Crystal record: Ni3AgInBi (P3m1)

Ni3AgInBi was built from Ni3AuInBi (P3m1; itself made from Ni2In by substitution) by replacing Au by Ag.

PBEsol: plane-wave DFT (VASP), gave the structure
PET-OMat-S: machine-learned potential, relaxed for itself

Computing times, on virtual CPUs of a shared server
Method | k-points | One run
PBEsol (VASP) | 9×9×6 | 83 s on 1 CPU
LAK (VASP) | 9×9×6 | 6 min on 2 CPUs
PET-OMat-S | n/a | under 1 s on 1 CPU
One run is the wall time to compute the 6-atom cell from scratch, at fixed geometry with those k-points, plus any analysis of its bands, orbitals and charges, which differs between methods.

The properties listed below are for a state with no moment on Ni. The plasma energy is the unscreened one, from the bands' slopes on the Fermi surface, which was sampled on a fine grid of its own, and not on the k-mesh. It is not the plasmon's energy, which is shifted by transitions between bands. Among metals that have been measured, Drude fits to optical data mostly come within 10% of such values for simple and noble metals. They are up to about 40% lower for transition metals and their compounds, and lower still for strongly correlated ones. The mean over directions is a root mean square. Spin-orbit coupling can matter with Bi: in tests on metals with 5d elements, it lowered the plasma energy by 5% typically and 17% at most. The product ρλ of resistivity and mean free path follows from the Fermi surface alone, which was sampled on a fine grid of its own, and not on the k-mesh. It assumes one mean free path λ for all electrons, and gives neither ρ nor λ by itself. The smaller it is, the less resistivity a thin film's or wire's surfaces add. As a guide to real films it is rough: among metals that have been measured, fits to resistivity against thickness match it for some, and are larger for most, at times tenfold. The mean over directions is a harmonic one, and can be far from the value in any one direction: here the values in the basal plane and along c differ by a factor of up to 1.7. Spin-orbit coupling can matter with Bi: in tests on W and Pt, it raised ρλ by 10 to 25%.

The crystal is trigonal (P3m1). Its primitive cell in extended XYZ format, in Å:
6
Lattice="4.4091 0 0 -2.2046 3.8184 0 0 0 5.4418" pbc="T T T"
Ni 0 0 2.711
Ni 2.205 1.273 4.297
Ni 0 2.546 1.165
In 0 2.546 3.887
Ag 0 0 5.357
Bi 2.205 1.273 1.629

At 0 K, PET-OMat-S finds no imaginary vibration in a supercell of 48 atoms. In PBEsol it is unstable against its elements.

Formation energy (eV/atom): PBEsol gives 0.050, PET-OMat-S gives 0.096
Volume per atom (Å³): PBEsol gives 15.27, PET-OMat-S gives 16.01
Drude plasma energy (mean over directions), in eV: PBEsol gives 4.60
Resistivity times mean free path, ρλ (mean over directions), in 10⁻¹⁶ Ω m²: PBEsol gives 13.3

It has no band gap in PBEsol, and the states at the Fermi level are mainly Ni d.